Relaxed structures: SrHfH6

In SrHfH6, every Sr atom was replaced by Ca, Ba or Pb. Each began in the structure of SrHfH6, and the atoms and the lattice relaxed within its symmetry.

BaHfH6 (C2/m), unstable to distortion according to a learned potential, relaxed in LDA (GPAW):
{"group": "C2/m", "cell": {"a": 6.81, "b": 3.353, "c": 7.169, "beta": 117.9}, "sites": [["Ba", "2a", 0, 0, 0], ["H", "4i", 0.0854, 0.5, 0.8022], ["H", "4i", 0.1571, 0, 0.4041], ["H", "4i", 0.1659, 0, 0.6891], ["Hf", "2d", 0, 0.5, 0.5]]}

CaHfH6 (C2/m), held on the lattice of SrHfH6, relaxed in LDA (GPAW):
{"group": "C2/m", "cell": {"a": 6.653, "b": 3.293, "c": 6.78, "beta": 118.02}, "sites": [["Ca", "2a", 0, 0, 0], ["H", "4i", 0.1024, 0.5, 0.8391], ["H", "4i", 0.151, 0, 0.3892], ["H", "4i", 0.1704, 0, 0.6948], ["Hf", "2d", 0, 0.5, 0.5]]}
